Relaxed structures: SrHN

In SrHN, every H atom was replaced by Na or Cs. Each began in the structure of SrHN, and the atoms and the lattice relaxed within its symmetry.

SrHN (Cmcm), relaxed in optB88-vdW (SIESTA):
{"group": "Cmcm", "cell": {"a": 5.228, "b": 6.235, "c": 5.47}, "sites": [["H", "4c", 0, 0.3691, 0.25], ["N", "4c", 0, 0.1986, 0.25], ["Sr", "4c", 0, 0.1929, 0.75]]}

SrNaN (Cmcm), unstable to distortion according to a learned potential, relaxed in r2SCAN (GPAW):
{"group": "Cmcm", "cell": {"a": 4.901, "b": 7.968, "c": 5.487}, "sites": [["N", "4c", 0, 0.1695, 0.25], ["Na", "4c", 0, 0.4864, 0.25], ["Sr", "4c", 0, 0.1653, 0.75]]}

SrNaN (Cmcm), unstable to distortion according to a learned potential, relaxed in optB88-vdW (SIESTA):
{"group": "Cmcm", "cell": {"a": 5.002, "b": 7.98, "c": 5.48}, "sites": [["N", "4c", 0, 0.1687, 0.25], ["Na", "4c", 0, 0.4828, 0.25], ["Sr", "4c", 0, 0.1644, 0.75]]}
